Relaxed structures: KAlF4

In KAlF4, a fraction x of the K atoms was replaced by Rb. Every composition used one cell of 12 atoms with 2 of these sites, and the atoms and the lattice relaxed.

KAlF4 (P4/mbm), relaxed in PBEsol (VASP):
{"group": "P4/mbm", "cell": {"a": 5.044, "c": 6.185}, "sites": [["Al", "2a", 0, 0, 0], ["F", "4e", 0, 0, 0.2875], ["F", "4g", 0.1947, 0.3053, 0], ["K", "2c", 0, 0.5, 0.5]]}

RbKAl2F8 (Cmmm), relaxed in PBEsol (VASP):
{"group": "Cmmm", "cell": {"a": 7.191, "b": 7.191, "c": 6.24}, "sites": [["Al", "4e", 0.25, 0.25, 0], ["F", "4g", 0.1996, 0.5, 0], ["F", "4i", 0, 0.1997, 0], ["F", "8m", 0.25, 0.25, 0.2846], ["K", "2c", 0, 0.5, 0.5], ["Rb", "2d", 0, 0, 0.5]]}

RbAlF4 (P4/mbm), relaxed in PBEsol (VASP):
{"group": "P4/mbm", "cell": {"a": 5.122, "c": 6.291}, "sites": [["Al", "2a", 0, 0, 0], ["F", "4e", 0, 0, 0.2819], ["F", "4g", 0.2048, 0.2952, 0], ["Rb", "2c", 0, 0.5, 0.5]]}
